Ag6MnO5 (Cmcm)

The starting structure is that of Na6PbO5 (Cmcm), with Pb replaced by Mn, and Na replaced by Ag.

VASP relaxed the atoms and the lattice in PBE+U, with PBE PAW potentials (O, Mn_pv, Ag), a 520 eV cutoff, Gaussian smearing of 0.05 eV, U = 3.9 eV on Mn d and 4×4×2 k-points along the computed cell's own vectors. r2SCAN was run once at that geometry, with no U, from the same starting spins. The spins are collinear and spin–orbit coupling is left out, so no moment has an orbital part. An atom's moment is the part within a sphere round it, so the atoms' moments needn't add up to the cell's. In a test, such moments on V to Ni lay typically 0.2 to 0.4 μB from measured ordered moments. In a test, a search of spin orders like the one below ended with antiparallel spins for three in four known antiferromagnets, and with parallel ones for seven in eight ferromagnets.

Computing times, on virtual CPUs of a shared Intel Xeon server
Method | k-points | Work | Runs | Total CPU time
PBE+U (VASP) | 4×4×2 | 1 cell of 24 atoms, relaxed | 8 | 4.8 h
r2SCAN (VASP) | 4×4×2 | 1 cell of 24 atoms, fixed geometry | 1 | 77 min
A total includes any relaxation, mostly from another method's geometry, and further runs for band edges, spin states, other properties or references, whose cells and meshes can differ.

A machine-learned potential finds that the relaxed structure, once disturbed, distorts and gains about 29 meV per atom or more. The atoms moved far, or the cell changed much in shape, as it relaxed. So its bonds may not be those of the starting structure. In a metal, r2SCAN tends to overstate moments. The PBE+U formation energy is against the pure elements, each relaxed by the same method but with no U on Mn. It includes the fitted corrections of Wang et al. (2021) that the Materials Project uses: −0.687 eV for each O and −1.668 eV for each Mn. In a test on known compounds, such values lay typically 0.05 eV per atom from measured enthalpies, and over 0.18 in one case of ten. It doesn't show whether the crystal is stable against other compounds.

The crystal is orthorhombic (Cmcm). Its 24-atom cell in fractional coordinates:
a, b, c = 6.171, 6.171, 10.59 Å; α, β, γ = 90°, 90°, 59.67°
O 0.6324 0.3676 0.75
O 0.9048 0.3485 0.122
O 0.6515 0.0952 0.378
O 0.9048 0.3485 0.378
O 0.0952 0.6515 0.622
O 0.0952 0.6515 0.878
O 0.6515 0.0952 0.122
O 0.3485 0.9048 0.878
O 0.3676 0.6324 0.25
O 0.3485 0.9048 0.622
Mn 0.7296 0.2704 0.25
Mn 0.2704 0.7296 0.75
Ag 0.7682 0.2318 0.9447
Ag 0.7682 0.2318 0.5553
Ag 0.2318 0.7682 0.4447
Ag 0.0716 0.5275 0.25
Ag 0.2794 0.2794 0
Ag 0.4725 0.9284 0.25
Ag 0.7206 0.7206 0.5
Ag 0.2318 0.7682 0.0553
Ag 0.5275 0.0716 0.75
Ag 0.7206 0.7206 0
Ag 0.2794 0.2794 0.5
Ag 0.9284 0.4725 0.75

Spin moments in μB, in the same order of atoms:
PBE+U: 0.00 0.07 0.07 0.07 −0.07 −0.07 0.07 −0.07 0.00 −0.07 3.86 −3.86 0.04 0.04 −0.04 0.05 0.00 0.05 0.00 −0.04 −0.05 0.00 0.00 −0.05
r2SCAN: 0.00 0.13 0.13 0.13 −0.13 −0.13 0.13 −0.13 0.00 −0.13 3.64 −3.64 0.05 0.05 −0.05 0.06 0.00 0.06 0.00 −0.05 −0.06 0.00 0.00 −0.06

Net spin moment of the 24-atom cell: PBE+U gives 0.00 μB, r2SCAN gives 0.00 μB
Formation energy: PBE+U gives −0.575 eV/atom
Volume: PBE+U gives 14.50 Å³ per atom

In PBE+U the state given has antiparallel spins that cancel, and no gap or one of under 0.1 eV. Its spins started with sizes of 5 μB on Mn. The crystal was first relaxed from a start with parallel spins, and one other pattern of signs was then tried at that geometry. That lay 26 meV per atom of Mn below the first state, so it was relaxed in its turn and is the one given. The first had parallel spins, with a net moment of 8.24 μB for this cell. An order that wasn't tried may lie lower. The relaxation kept the symmetry of the atoms and their starting spins. Any distortions of under 0.02 Å were then averaged out.